Relaxed structures: MgZn5O6

In MgZn5O6, one O atom in 18 (site 2 of 3) was replaced by F or Cl. All runs used one cell of 36 atoms, in which the atoms and the lattice relaxed.

F substituting for O (site 2 of 3) in MgZn5O6 (P31m), 1 in 18, relaxed in PBEsol (Quantum ESPRESSO):
{"group": "R3", "cell": {"a": 9.758, "c": 15.725}, "sites": [["F", "3a", 0, 0, 0.2066], ["Mg", "9b", 0.0007, 0.3338, 0.3327], ["O", "3a", 0, 0, 0.5393], ["O", "3a", 0, 0, 0.8739], ["O", "9b", 0.0008, 0.3338, 0.2071], ["O", "9b", 0.0011, 0.6669, 0.2074], ["O", "9b", 0.2208, 0.4429, 0.0392], ["O", "9b", 0.2212, 0.4444, 0.3734], ["O", "9b", 0.2216, 0.4445, 0.7063], ["Zn", "3a", 0, 0, 0.0002], ["Zn", "3a", 0, 0, 0.3467], ["Zn", "3a", 0, 0, 0.6667], ["Zn", "9b", 0.0015, 0.6673, 0.3339], ["Zn", "9b", 0.2117, 0.7875, 0.8292], ["Zn", "9b", 0.2215, 0.111, 0.8327], ["Zn", "9b", 0.222, 0.7776, 0.1664]]}

Cl substituting for O (site 2 of 3) in MgZn5O6 (P31m), 1 in 18, relaxed in PBEsol (Quantum ESPRESSO):
{"group": "R3", "cell": {"a": 9.812, "c": 15.881}, "sites": [["Cl", "3a", 0, 0, 0.2095], ["Mg", "9b", 0.0016, 0.3348, 0.9985], ["O", "3a", 0, 0, 0.5389], ["O", "3a", 0, 0, 0.8734], ["O", "9b", 0.003, 0.3344, 0.5405], ["O", "9b", 0.0037, 0.6699, 0.541], ["O", "9b", 0.2193, 0.4397, 0.0434], ["O", "9b", 0.2206, 0.4425, 0.7033], ["O", "9b", 0.2208, 0.4437, 0.3722], ["Zn", "3a", 0, 0, 0.3627], ["Zn", "3a", 0, 0, 0.6662], ["Zn", "3a", 0, 0, 0.9995], ["Zn", "9b", 0.001, 0.6689, 0.333], ["Zn", "9b", 0.2011, 0.797, 0.8234], ["Zn", "9b", 0.2205, 0.1102, 0.8313], ["Zn", "9b", 0.2207, 0.7792, 0.1695]]}
